Relaxed structures: Ba2FeNbO6

In Ba2FeNbO6, one Nb atom in 4 was replaced by Sn or Ta. All runs used one cell of 40 atoms, in which the atoms and the lattice relaxed.

Ba2FeNbO6 (Fm-3m), spin-polarized, not the ground state, relaxed in N12 (VASP):
{"group": "Fm-3m", "cell": {"a": 8.054}, "sites": [["Ba", "8c", 0.25, 0.25, 0.25], ["Fe", "4a", 0, 0, 0], ["Nb", "4b", 0, 0, 0.5], ["O", "24e", 0, 0, 0.2537]]}

Sn substituting for Nb in Ba2FeNbO6 (Fm-3m), 1 in 4, spin-polarized, not the ground state, relaxed in r2SCAN (VASP):
{"group": "Pm-3m", "cell": {"a": 8.107}, "sites": [["Ba", "8g", 0.2501, 0.2501, 0.2501], ["Fe", "1a", 0, 0, 0], ["Fe", "3c", 0, 0.5, 0.5], ["Nb", "3d", 0, 0, 0.5], ["O", "6e", 0, 0, 0.2533], ["O", "6f", 0.2427, 0.5, 0.5], ["O", "12h", 0, 0.2465, 0.5], ["Sn", "1b", 0.5, 0.5, 0.5]]}

Sn substituting for Nb in Ba2FeNbO6 (Fm-3m), 1 in 4, spin-polarized, not the ground state, relaxed in PBEsol (VASP):
{"group": "Pm-3m", "cell": {"a": 8.061}, "sites": [["Ba", "8g", 0.2498, 0.2498, 0.2498], ["Fe", "1a", 0, 0, 0], ["Fe", "3c", 0, 0.5, 0.5], ["Nb", "3d", 0, 0, 0.5], ["O", "6e", 0, 0, 0.2532], ["O", "6f", 0.241, 0.5, 0.5], ["O", "12h", 0, 0.2468, 0.5], ["Sn", "1b", 0.5, 0.5, 0.5]]}

Ta substituting for Nb in Ba2FeNbO6 (Fm-3m), 1 in 4, spin-polarized, not the ground state, relaxed in r2SCAN (VASP):
{"group": "Pm-3m", "cell": {"a": 8.115}, "sites": [["Ba", "8g", 0.2498, 0.2498, 0.2498], ["Fe", "1a", 0, 0, 0], ["Fe", "3c", 0, 0.5, 0.5], ["Nb", "3d", 0, 0, 0.5], ["O", "6e", 0, 0, 0.2533], ["O", "6f", 0.2534, 0.5, 0.5], ["O", "12h", 0, 0.2466, 0.5], ["Ta", "1b", 0.5, 0.5, 0.5]]}

Ta substituting for Nb in Ba2FeNbO6 (Fm-3m), 1 in 4, spin-polarized, not the ground state, relaxed in PBEsol (VASP):
{"group": "Pm-3m", "cell": {"a": 8.072}, "sites": [["Ba", "8g", 0.2497, 0.2497, 0.2497], ["Fe", "1a", 0, 0, 0], ["Fe", "3c", 0, 0.5, 0.5], ["Nb", "3d", 0, 0, 0.5], ["O", "6e", 0, 0, 0.2531], ["O", "6f", 0.2529, 0.5, 0.5], ["O", "12h", 0, 0.2467, 0.5], ["Ta", "1b", 0.5, 0.5, 0.5]]}

Ta substituting for Nb in Ba2FeNbO6 (Fm-3m), 1 in 4, spin-polarized, not the ground state, relaxed in N12 (VASP):
{"group": "Pm-3m", "cell": {"a": 8.056}, "sites": [["Ba", "8g", 0.2498, 0.2498, 0.2498], ["Fe", "1a", 0, 0, 0], ["Fe", "3c", 0, 0.5, 0.5], ["Nb", "3d", 0, 0, 0.5], ["O", "6e", 0, 0, 0.2537], ["O", "6f", 0.2539, 0.5, 0.5], ["O", "12h", 0, 0.2462, 0.5], ["Ta", "1b", 0.5, 0.5, 0.5]]}
